Relaxed structures: Ta2WMoS8

In Ta2WMoS8, one S atom in 16 (site 2 of 8) was replaced by P or Cl. All runs used one cell of 24 atoms, in which the atoms and the lattice relaxed.

Ta2WMoS8 (P1), relaxed in PBE+D3(BJ):
24
Lattice="0.0006 6.4647 0.0001 1.1352 3.2323 -5.492 -11.1492 -1.6173 -5.1667" pbc="T T T"
S -8.811 3.232 -9.481
S -8.811 6.464 -9.481
Ta -7.462 1.615 -8.242
Ta -7.461 4.848 -8.242
S -3.112 4.848 -7.347
S -3.112 8.081 -7.347
S -9.366 1.616 -6.682
S -9.366 4.848 -6.682
S -6.332 1.615 -6.057
S -6.332 4.848 -6.057
W -8.035 -0.001 -5.466
W -8.035 3.231 -5.466
Ta -1.983 4.848 -5.17
Ta -1.983 8.08 -5.17
S -3.71 3.232 -4.56
S -3.71 6.464 -4.56
S -0.642 3.232 -3.926
S -0.642 6.464 -3.926
S -6.863 -0.001 -3.351
S -6.863 3.231 -3.351
Mo -2.547 3.232 -2.438
Mo -2.547 6.464 -2.438
S -1.217 1.616 -1.231
S -1.217 4.848 -1.231

Ta2WMoS8 (P1), relaxed in r2SCAN+D3(BJ):
24
Lattice="0.0002 6.5052 0.0002 1.1423 3.2525 -5.5249 -11.391 -1.6269 -5.2328" pbc="T T T"
S -8.973 3.252 -9.559
S -8.973 6.505 -9.559
Ta -7.636 1.626 -8.327
Ta -7.636 4.878 -8.327
S -3.149 4.879 -7.391
S -3.149 8.131 -7.39
S -9.525 1.626 -6.744
S -9.525 4.879 -6.744
S -6.529 1.626 -6.127
S -6.529 4.878 -6.127
W -8.216 0 -5.521
W -8.216 3.252 -5.521
Ta -2.04 4.879 -5.201
Ta -2.04 8.131 -5.201
S -3.753 3.252 -4.595
S -3.753 6.505 -4.595
S -0.71 3.252 -3.966
S -0.71 6.505 -3.966
S -7.059 0 -3.401
S -7.059 3.252 -3.401
Mo -2.605 3.252 -2.465
Mo -2.605 6.505 -2.465
S -1.295 1.626 -1.248
S -1.295 4.879 -1.248

P substituting for S (site 2 of 8) in Ta2WMoS8 (P1), 1 in 16, relaxed in PBE+D3(BJ):
24
Lattice="0.0003 6.4735 0.0004 1.0852 3.2365 -5.4974 -11.0825 -1.6193 -5.2586" pbc="T T T"
S -8.791 3.236 -9.583
S -8.841 6.473 -9.588
Ta -7.417 1.579 -8.381
Ta -7.417 4.892 -8.38
S -3.168 4.862 -7.33
S -3.168 8.085 -7.331
S -9.314 1.625 -6.78
S -9.314 4.847 -6.78
S -6.297 1.624 -6.18
S -6.297 4.848 -6.179
W -7.984 0 -5.583
W -7.984 3.236 -5.519
Ta -2.029 4.851 -5.159
Ta -2.03 8.095 -5.158
S -3.757 3.237 -4.518
S -3.743 6.473 -4.536
S -0.67 3.236 -3.929
S -0.676 6.473 -3.93
S -6.802 -0.001 -3.474
P -6.704 3.236 -3.462
Mo -2.552 3.237 -2.421
Mo -2.561 6.473 -2.421
S -1.222 1.617 -1.223
S -1.224 4.856 -1.223

P substituting for S (site 2 of 8) in Ta2WMoS8 (P1), 1 in 16, relaxed in r2SCAN+D3(BJ):
24
Lattice="0.0003 6.517 0.0002 1.1139 3.2584 -5.5282 -11.3791 -1.6298 -5.2883" pbc="T T T"
S -8.98 3.258 -9.629
S -9.038 6.516 -9.633
Ta -7.62 1.589 -8.432
Ta -7.62 4.926 -8.432
S -3.191 4.894 -7.379
S -3.191 8.141 -7.379
S -9.505 1.633 -6.805
S -9.505 4.883 -6.805
S -6.531 1.635 -6.202
S -6.531 4.88 -6.202
W -8.203 -0.001 -5.585
W -8.208 3.258 -5.52
Ta -2.074 4.881 -5.193
Ta -2.074 8.153 -5.192
S -3.791 3.259 -4.573
S -3.779 6.517 -4.579
S -0.733 3.259 -3.966
S -0.742 6.517 -3.966
S -7.041 -0.001 -3.473
P -6.962 3.258 -3.458
Mo -2.619 3.259 -2.457
Mo -2.625 6.517 -2.451
S -1.308 1.631 -1.243
S -1.308 4.887 -1.243

Cl substituting for S (site 2 of 8) in Ta2WMoS8 (P1), 1 in 16, relaxed in PBE+D3(BJ):
24
Lattice="0.0007 6.4525 0.0001 1.1453 3.2263 -5.4821 -11.1881 -1.6144 -5.1449" pbc="T T T"
S -8.858 3.225 -9.455
S -8.798 6.451 -9.453
Ta -7.51 1.641 -8.2
Ta -7.51 4.808 -8.2
S -3.103 4.837 -7.328
S -3.103 8.07 -7.328
S -9.416 1.621 -6.677
S -9.416 4.829 -6.676
S -6.362 1.605 -6.039
S -6.362 4.844 -6.039
W -8.081 -0.002 -5.458
W -8.068 3.224 -5.489
Ta -1.976 4.843 -5.154
Ta -1.976 8.063 -5.154
S -3.703 3.227 -4.552
S -3.708 6.453 -4.549
S -0.638 3.226 -3.908
S -0.634 6.453 -3.907
S -6.902 -0.002 -3.342
Cl -6.856 3.224 -3.328
Mo -2.547 3.227 -2.425
Mo -2.544 6.453 -2.428
S -1.217 1.613 -1.217
S -1.216 4.84 -1.216

Cl substituting for S (site 2 of 8) in Ta2WMoS8 (P1), 1 in 16, relaxed in r2SCAN+D3(BJ):
24
Lattice="0.0005 6.4917 -0.0001 1.1492 3.246 -5.5147 -11.419 -1.6236 -5.2155" pbc="T T T"
S -9.011 3.245 -9.534
S -8.944 6.491 -9.531
Ta -7.679 1.653 -8.28
Ta -7.679 4.837 -8.28
S -3.145 4.866 -7.374
S -3.145 8.118 -7.374
S -9.57 1.632 -6.741
S -9.569 4.858 -6.741
S -6.55 1.616 -6.112
S -6.549 4.874 -6.112
W -8.238 3.245 -5.552
W -8.253 -0.001 -5.52
Ta -2.035 4.874 -5.189
Ta -2.036 8.11 -5.189
S -3.748 3.246 -4.586
S -3.754 6.492 -4.586
S -0.709 3.246 -3.951
S -0.702 6.492 -3.95
S -7.092 -0.001 -3.398
Cl -7.03 3.245 -3.38
Mo -2.605 3.247 -2.452
Mo -2.604 6.492 -2.459
S -1.294 1.622 -1.237
S -1.293 4.871 -1.236
